Computed properties of CoPt (Pmma)

The starting structure is that of MoPt (Pmma), with Mo replaced by Co.

How was it computed?
Structure relaxed by PBEsol in the program GPAW. Relaxed separately: the machine-learned potential MACE-MPA-0.

Computing times, on virtual CPUs of a shared server
Method | k-points | One run
PBEsol (GPAW) | 9×15×9 | 3.5 min on 8 CPUs
MACE-MPA-0 | n/a | under 1 s on 1 CPU
One run is the wall time to compute the 4-atom cell from scratch, at fixed geometry with those k-points, plus any analysis of its bands, orbitals and charges, which differs between methods.

The density of states is a broadened average over interpolated bands, and can be 20% or more from the value at the Fermi level itself. The Fermi velocity is from interpolated bands, which at times puts it 10 to 20% too low. Bulk CoPt was computed with parallel spins. At its relaxed geometry under PBEsol, the lower of two antiparallel starts ends about 90 meV per magnetic atom higher, and no other order was tried.

What does the calculation predict?
Property | PBEsol | MACE-MPA-0
Formation energy (eV/atom) | −0.062 | −0.078
Spin moment per atom (μB) | 1.16 | n/a
Volume per atom (Å³) | 13.00 | 13.47
Bulk modulus (GPa) | n/a | 229
Density of states at E_F (states/eV per atom) | 1.02 | n/a
Shear modulus (GPa) | n/a | 90
Debye temperature from elasticity (K) | n/a | 337
Highest phonon at Γ (cm⁻¹) | 242 | 211
Mean Fermi velocity (10⁵ m/s) | 3.2 | n/a

It has no band gap in PBEsol, and the states at the Fermi level are mainly Co d and Pt d.

What is known of its stability?
At 0 K, PBEsol finds no imaginary vibration at the zone centre.

Where are the atoms?
The crystal is orthorhombic (Pmma). Its primitive cell in POSCAR format:
CoPt
1.0
4.2605 0 0
0 2.6743 0
0 0 4.5632
Co Pt
2 2
Direct
0.25 0 0.1645
0.75 0 0.8355
0.25 0.5 0.6795
0.75 0.5 0.3205